Relaxed structures: SrIn2P2

In SrIn2P2, every Sr atom was replaced by Ca or Ba. Each began in the structure of SrIn2P2, and the atoms and the lattice relaxed within its symmetry.

SrIn2P2 (R-3m), relaxed in PBEsol (our DFT code):
{"group": "R-3m", "cell": {"a": 4.098, "c": 26.536}, "sites": [["In", "6c", 0, 0, 0.4478], ["P", "6c", 0, 0, 0.2613], ["Sr", "3a", 0, 0, 0]]}

SrIn2P2 (R-3m), relaxed in LDA (GPAW):
{"group": "R-3m", "cell": {"a": 4.056, "c": 26.193}, "sites": [["In", "6c", 0, 0, 0.448], ["P", "6c", 0, 0, 0.2611], ["Sr", "3a", 0, 0, 0]]}

CaIn2P2 (R-3m), relaxed in r2SCAN (our DFT code):
{"group": "R-3m", "cell": {"a": 4.054, "c": 26.192}, "sites": [["Ca", "3a", 0, 0, 0], ["In", "6c", 0, 0, 0.4467], ["P", "6c", 0, 0, 0.2649]]}

CaIn2P2 (R-3m), relaxed in PBEsol (our DFT code):
{"group": "R-3m", "cell": {"a": 4.025, "c": 25.903}, "sites": [["Ca", "3a", 0, 0, 0], ["In", "6c", 0, 0, 0.4465], ["P", "6c", 0, 0, 0.2655]]}

BaIn2P2 (R-3m), relaxed in PBEsol (our DFT code):
{"group": "R-3m", "cell": {"a": 4.169, "c": 27.163}, "sites": [["Ba", "3a", 0, 0, 0], ["In", "6c", 0, 0, 0.4491], ["P", "6c", 0, 0, 0.2574]]}

BaIn2P2 (R-3m), relaxed in LDA (GPAW):
{"group": "R-3m", "cell": {"a": 4.132, "c": 26.88}, "sites": [["Ba", "3a", 0, 0, 0], ["In", "6c", 0, 0, 0.4493], ["P", "6c", 0, 0, 0.2567]]}

CaIn2P2 (R-3m), held on the lattice of SrIn2P2, relaxed in r2SCAN (our DFT code):
{"group": "R-3m", "cell": {"a": 4.129, "c": 26.864}, "sites": [["Ca", "3a", 0, 0, 0], ["In", "6c", 0, 0, 0.4467], ["P", "6c", 0, 0, 0.2642]]}

CaIn2P2 (R-3m), held on the lattice of SrIn2P2, relaxed in PBEsol (our DFT code):
{"group": "R-3m", "cell": {"a": 4.098, "c": 26.536}, "sites": [["Ca", "3a", 0, 0, 0], ["In", "6c", 0, 0, 0.4465], ["P", "6c", 0, 0, 0.2648]]}
